Relaxed structures: MnCO3

In MnCO3, the spins of the Mn atoms were started parallel, alternating in sign from one plane of Mn to the next, or absent. Indices refer to the conventional cell of the ordered crystal (R-3c). The atoms, the lattice and the sizes of the moments relaxed in each state.

MnCO3 (R-3c), spins ferromagnetic, relaxed in PBE (GPAW):
{"group": "R-3c", "cell": {"a": 4.818, "c": 15.868}, "sites": [["C", "6a", 0, 0, 0.25], ["Mn", "6b", 0, 0, 0], ["O", "18e", 0, 0.2693, 0.25]]}

MnCO3 (R-3c), spins alternating (0001) planes, relaxed in PBE (GPAW):
{"group": "R-3c", "cell": {"a": 4.809, "c": 15.819}, "sites": [["C", "6a", 0, 0, 0.25], ["Mn", "6b", 0, 0, 0], ["O", "18e", 0, 0.2698, 0.25]]}

MnCO3 (started in R-3c), spins alternating (10-10) planes, relaxed in PBE (GPAW):
{"group": "C2/c", "cell": {"a": 8.327, "b": 4.813, "c": 5.958, "beta": 117.59}, "sites": [["C", "4e", 0, 0.249, 0.75], ["Mn", "4d", 0.25, 0.25, 0.5], ["O", "4e", 0, 0.4817, 0.25], ["O", "8f", 0.135, 0.114, 0.7499]]}

MnCO3 (R-3c), no spin, relaxed in PBE (GPAW):
{"group": "R-3c", "cell": {"a": 4.572, "c": 14.209}, "sites": [["C", "6a", 0, 0, 0.25], ["Mn", "6b", 0, 0, 0], ["O", "18e", 0, 0.2854, 0.75]]}
